Relaxed structures: FeIr4

In FeIr4, one Fe atom in 6 was replaced by Al, Cu or Zn. All runs used one cell of 30 atoms, in which the atoms and the lattice relaxed.

FeIr4 (C2/m), spin-polarized, relaxed in r2SCAN:
{"group": "C2/m", "cell": {"a": 8.495, "b": 3.83, "c": 6.013, "beta": 134.89}, "sites": [["Fe", "2a", 0, 0, 0], ["Ir", "4i", 0.1026, 0.5, 0.8034], ["Ir", "4i", 0.1992, 0, 0.5964]]}

Al substituting for Fe in FeIr4 (C2/m), 1 in 6, spin-polarized, relaxed in r2SCAN:
{"group": "C2/m", "cell": {"a": 8.503, "b": 11.514, "c": 8.518, "beta": 90.02}, "sites": [["Al", "2a", 0, 0, 0], ["Fe", "2d", 0, 0.5, 0.5], ["Fe", "4g", 0, 0.3337, 0], ["Fe", "4h", 0, 0.1662, 0.5], ["Ir", "4i", 0.0992, 0, 0.2989], ["Ir", "4i", 0.0999, 0.5, 0.7979], ["Ir", "4i", 0.1995, 0.5, 0.0995], ["Ir", "4i", 0.2019, 0, 0.5988], ["Ir", "8j", 0.0985, 0.333, 0.2979], ["Ir", "8j", 0.0993, 0.1667, 0.7973], ["Ir", "8j", 0.2015, 0.3333, 0.598], ["Ir", "8j", 0.2024, 0.1673, 0.099]]}

Al substituting for Fe in FeIr4 (C2/m), 1 in 6, spin-polarized, relaxed in PBEsol:
{"group": "C2/m", "cell": {"a": 8.457, "b": 11.398, "c": 8.457, "beta": 90.02}, "sites": [["Al", "2a", 0, 0, 0], ["Fe", "2d", 0, 0.5, 0.5], ["Fe", "4g", 0, 0.3338, 0], ["Fe", "4h", 0, 0.1663, 0.5], ["Ir", "4i", 0.098, 0, 0.3016], ["Ir", "4i", 0.0994, 0.5, 0.7986], ["Ir", "4i", 0.1971, 0.5, 0.0988], ["Ir", "4i", 0.2013, 0, 0.5984], ["Ir", "8j", 0.0973, 0.333, 0.2992], ["Ir", "8j", 0.0988, 0.1671, 0.7976], ["Ir", "8j", 0.2007, 0.3336, 0.5969], ["Ir", "8j", 0.2014, 0.1676, 0.0987]]}

Cu substituting for Fe in FeIr4 (C2/m), 1 in 6, spin-polarized, relaxed in r2SCAN:
{"group": "C2/m", "cell": {"a": 8.496, "b": 11.488, "c": 8.513, "beta": 90.03}, "sites": [["Cu", "2a", 0, 0, 0], ["Fe", "2d", 0, 0.5, 0.5], ["Fe", "4g", 0, 0.3332, 0], ["Fe", "4h", 0, 0.1662, 0.5], ["Ir", "4i", 0.0982, 0.5, 0.7984], ["Ir", "4i", 0.0983, 0, 0.2987], ["Ir", "4i", 0.1999, 0.5, 0.0981], ["Ir", "4i", 0.2011, 0, 0.5973], ["Ir", "8j", 0.0992, 0.3334, 0.2984], ["Ir", "8j", 0.0996, 0.1675, 0.797], ["Ir", "8j", 0.2009, 0.3327, 0.5992], ["Ir", "8j", 0.2027, 0.167, 0.0986]]}

Cu substituting for Fe in FeIr4 (C2/m), 1 in 6, spin-polarized, relaxed in PBEsol:
{"group": "C2/m", "cell": {"a": 8.447, "b": 11.375, "c": 8.448, "beta": 90.02}, "sites": [["Cu", "2a", 0, 0, 0], ["Fe", "2d", 0, 0.5, 0.5], ["Fe", "4g", 0, 0.3333, 0], ["Fe", "4h", 0, 0.1659, 0.5], ["Ir", "4i", 0.0977, 0, 0.3012], ["Ir", "4i", 0.0978, 0.5, 0.7995], ["Ir", "4i", 0.198, 0.5, 0.0982], ["Ir", "4i", 0.2003, 0, 0.597], ["Ir", "8j", 0.0981, 0.3333, 0.2995], ["Ir", "8j", 0.099, 0.1679, 0.7978], ["Ir", "8j", 0.2, 0.3329, 0.5981], ["Ir", "8j", 0.2018, 0.1673, 0.0984]]}

Zn substituting for Fe in FeIr4 (C2/m), 1 in 6, spin-polarized, relaxed in r2SCAN:
{"group": "C2/m", "cell": {"a": 8.504, "b": 11.509, "c": 8.519, "beta": 90.03}, "sites": [["Fe", "2d", 0, 0.5, 0.5], ["Fe", "4g", 0, 0.3334, 0], ["Fe", "4h", 0, 0.166, 0.5], ["Ir", "4i", 0.0989, 0, 0.3], ["Ir", "4i", 0.0993, 0.5, 0.798], ["Ir", "4i", 0.1982, 0.5, 0.0991], ["Ir", "4i", 0.2018, 0, 0.5982], ["Ir", "8j", 0.0987, 0.3332, 0.2983], ["Ir", "8j", 0.0998, 0.1675, 0.7963], ["Ir", "8j", 0.2013, 0.3329, 0.5985], ["Ir", "8j", 0.2032, 0.1675, 0.0991], ["Zn", "2a", 0, 0, 0]]}

Zn substituting for Fe in FeIr4 (C2/m), 1 in 6, spin-polarized, relaxed in PBEsol:
{"group": "C2/m", "cell": {"a": 8.456, "b": 11.394, "c": 8.456, "beta": 90.02}, "sites": [["Fe", "2d", 0, 0.5, 0.5], ["Fe", "4g", 0, 0.3335, 0], ["Fe", "4h", 0, 0.1659, 0.5], ["Ir", "4i", 0.0979, 0, 0.3025], ["Ir", "4i", 0.0989, 0.5, 0.7988], ["Ir", "4i", 0.1963, 0.5, 0.0987], ["Ir", "4i", 0.2011, 0, 0.5978], ["Ir", "8j", 0.0976, 0.3331, 0.2994], ["Ir", "8j", 0.0993, 0.168, 0.7969], ["Ir", "8j", 0.2005, 0.3332, 0.5975], ["Ir", "8j", 0.2022, 0.1678, 0.0989], ["Zn", "2a", 0, 0, 0]]}
